Computed properties of ZrTaNbMoS8 (Cm)

This crystal was modelled from ZrTa2MoS8 (Cm; itself made from MoS2 by substitution) by making a 1 + 1 superlattice of Ta and Nb (100) planes (on the ordered crystal's own axes).

How was it computed?
The geometry is from r2SCAN+D3(BJ) (VASP, 450 eV cutoff) under symmetry constraints. Single-point runs followed with optPBE-vdW (VASP). Values from rev-vdW-DF2 (VASP) follow a separate relaxation.

Computing times, on virtual CPUs of a shared AMD EPYC server
Method | k-points | One run
r2SCAN+D3(BJ) (VASP) | 9×6×9 | not given
r2SCAN+D3(BJ) (GPAW) | 9×6×9 | 38 min on 8 CPUs
rev-vdW-DF2 (VASP) | 9×6×9 | not given
optPBE-vdW (VASP) | 9×6×9 | not given
One run is the wall time to compute the 12-atom cell from scratch, at fixed geometry with those k-points, plus any analysis of its bands, orbitals and charges, which differs between methods.

The formation energy's elemental references include the S8 molecule. optPBE-vdW is a nonlocal van der Waals functional whose exchange was fitted to molecular dimers. The density of states is a broadened average over interpolated bands, and can be 20% or more from the value at the Fermi level itself.

What does the calculation predict?
Formation energy (eV/atom): r2SCAN+D3(BJ) gives −1.254, rev-vdW-DF2 gives −1.193
Volume per atom (Å³): r2SCAN+D3(BJ) gives 19.76, rev-vdW-DF2 gives 19.64
Density of states within 0.4 eV of E_F (states/eV per atom): r2SCAN+D3(BJ) gives 0.49, rev-vdW-DF2 gives 0.54, optPBE-vdW gives 0.54

It has no band gap in r2SCAN+D3(BJ).

Where are the atoms?
The crystal is monoclinic (Cm). Its primitive cell in fractional coordinates:
a, b, c = 3.346, 5.806, 12.654 Å; α, β, γ = 76.84°, 82.4°, 90°
S 0.8136 0.4834 0.3727
S 0.1912 0.5342 0.6176
S 0.9363 0.606 0.1275
S 0.0588 0.403 0.8823
S 0.3126 0.9762 0.3748
S 0.6888 0.0123 0.6225
S 0.4375 0.0993 0.125
S 0.5612 0.8852 0.8776
Zr 0.6249 0.2982 0.7502
Mo 0.3749 0.7096 0.2503
Nb 0.1251 0.7882 0.7498
Ta 0.8751 0.2044 0.2497